Relaxed structures: WMo2

The outermost plane of Mo on both faces of a (010) film of WMo2 was replaced by Ru, Ta or Re. The film has 12 atoms in its cell. They relaxed, at the in-plane lattice that an earlier step gave it.

A (010) film of WMo2, about 9 Å thick ({110} on the underlying cubic axes), relaxed in PBEsol (VASP):
12
Lattice="6.8404 -0.0036 0 -0.7197 3.0577 0 0 0 19.658" pbc="T T F"
Mo 2.151 0.506 6.574
W -0.36 1.529 6.562
Mo 3.97 2.548 6.574
W 0 0 8.716
Mo 4.317 1.016 8.71
Mo 1.804 2.038 8.71
Mo 2.163 0.509 10.948
W -0.36 1.529 10.942
Mo 3.957 2.545 10.948
W 0 0 13.096
Mo 4.33 1.019 13.084
Mo 1.791 2.035 13.084

A (010) film of WMo2, about 9 Å thick ({110} on the underlying cubic axes), relaxed in vdW-DF (SIESTA):
12
Lattice="6.8404 -0.0036 0 -0.7197 3.0577 0 0 0 19.658" pbc="T T F"
Mo 2.153 0.507 6.447
Mo 3.967 2.547 6.447
W -0.36 1.529 6.453
W 0 0 8.68
Mo 4.316 1.016 8.673
Mo 1.805 2.038 8.673
Mo 2.164 0.509 10.984
W -0.36 1.529 10.978
Mo 3.956 2.545 10.984
W 0 0 13.205
Mo 4.327 1.018 13.211
Mo 1.793 2.036 13.211

A (010) film of WMo2, about 9 Å thick ({110} on the underlying cubic axes), with Ru for the outermost Mo, relaxed in PBEsol (VASP):
12
Lattice="6.8404 -0.0036 0 -0.7197 3.0577 0 0 0 19.5336" pbc="T T F"
W -0.36 1.529 6.421
Ru 1.969 0.463 6.612
Ru 4.152 2.591 6.612
Mo 4.286 1.009 8.645
Mo 1.835 2.045 8.645
W 0 0 8.665
Mo 2.194 0.516 10.889
W -0.36 1.529 10.868
Mo 3.926 2.538 10.889
Ru 4.512 1.062 12.922
Ru 1.609 1.992 12.922
W 0 0 13.112

A (010) film of WMo2, about 9 Å thick ({110} on the underlying cubic axes), with Ru for the outermost Mo, relaxed in vdW-DF (SIESTA):
12
Lattice="6.8404 -0.0036 0 -0.7197 3.0577 0 0 0 19.5336" pbc="T T F"
W -0.36 1.529 6.314
Ru 1.994 0.469 6.456
Ru 4.127 2.585 6.456
W 0 0 8.625
Mo 4.29 1.01 8.606
Mo 1.831 2.044 8.606
Mo 2.191 0.516 10.928
W -0.36 1.529 10.909
Mo 3.93 2.539 10.928
Ru 4.486 1.056 13.077
Ru 1.634 1.998 13.077
W 0 0 13.22

A (010) film of WMo2, about 9 Å thick ({110} on the underlying cubic axes), with Ta for the outermost Mo, relaxed in PBEsol (VASP):
12
Lattice="6.8404 -0.0036 0 -0.7197 3.0577 0 0 0 19.5336" pbc="T T F"
Ta 2.114 0.498 6.421
Ta 4.007 2.557 6.421
W -0.36 1.529 6.498
W 0 0 8.659
Mo 4.311 1.015 8.665
Mo 1.809 2.039 8.665
Mo 2.169 0.511 10.868
W -0.36 1.529 10.875
Mo 3.952 2.544 10.868
W 0 0 13.036
Ta 4.367 1.028 13.113
Ta 1.754 2.026 13.113

A (010) film of WMo2, about 9 Å thick ({110} on the underlying cubic axes), with Ta for the outermost Mo, relaxed in vdW-DF (SIESTA):
12
Lattice="6.8404 -0.0036 0 -0.7197 3.0577 0 0 0 19.5336" pbc="T T F"
Ta 2.119 0.499 6.3
Ta 4.002 2.555 6.3
W -0.36 1.529 6.382
W 0 0 8.619
Mo 4.313 1.015 8.625
Mo 1.808 2.039 8.625
Mo 2.168 0.51 10.909
W -0.36 1.529 10.915
Mo 3.953 2.544 10.909
W 0 0 13.151
Ta 4.362 1.027 13.233
Ta 1.759 2.028 13.233

A (010) film of WMo2, about 9 Å thick ({110} on the underlying cubic axes), with Re for the outermost Mo, relaxed in PBEsol (VASP):
12
Lattice="6.8404 -0.0036 0 -0.7197 3.0577 0 0 0 19.5336" pbc="T T F"
W -0.36 1.529 6.449
Re 2.154 0.507 6.575
Re 3.967 2.547 6.575
W 0 0 8.637
Mo 4.327 1.018 8.648
Mo 1.794 2.036 8.648
Mo 2.154 0.507 10.885
W -0.36 1.529 10.897
Mo 3.967 2.547 10.885
Re 4.327 1.018 12.959
Re 1.794 2.036 12.959
W 0 0 13.085

A (010) film of WMo2, about 9 Å thick ({110} on the underlying cubic axes), with Re for the outermost Mo, relaxed in vdW-DF (SIESTA):
12
Lattice="6.8404 -0.0036 0 -0.7197 3.0577 0 0 0 19.5336" pbc="T T F"
W -0.36 1.529 6.324
Re 2.146 0.505 6.455
Re 3.975 2.549 6.455
W 0 0 8.608
Mo 4.326 1.018 8.604
Mo 1.794 2.036 8.604
Mo 2.154 0.507 10.929
W -0.36 1.529 10.925
Mo 3.966 2.547 10.929
Re 4.335 1.02 13.078
Re 1.786 2.034 13.078
W 0 0 13.21
